Relaxed structures: SrPbPI

In a sheet of SrPbPI, every I atom was replaced by Cl or Br. Each began in the structure of SrPbPI, and the atoms and the in-plane lattice relaxed within its symmetry.

A sheet of SrPbPI, relaxed in PBEsol (VASP):
4
Lattice="4.2387 0 0 -2.1193 3.6708 0 0 0 18.287" pbc="T T F"
Pb 0 0 6.495
P 0 2.447 7.874
Sr 2.119 1.224 9.716
I 0 0 11.758

A sheet of SrPbPCl, relaxed in PBEsol (VASP):
4
Lattice="4.1638 0 0 -2.0819 3.606 0 0 0 18.0747" pbc="T T F"
Pb 0 0 6.511
P 0 2.404 7.914
Sr 2.082 1.202 9.797
Cl 0 0 11.308

A sheet of SrPbPBr, relaxed in PBEsol (VASP):
4
Lattice="4.1904 0 0 -2.0952 3.629 0 0 0 18.1618" pbc="T T F"
Pb 0 0 6.508
P 0 2.419 7.903
Sr 2.095 1.21 9.772
Br 0 0 11.511

A sheet of SrPbPBr, held on the lattice of SrPbPI, relaxed in PBEsol (VASP):
4
Lattice="4.2389 0 0 -2.1194 3.671 0 0 0 18.287" pbc="T T F"
Pb 0 0 6.572
P 0 2.447 7.95
Sr 2.119 1.224 9.805
Br 0 0 11.517
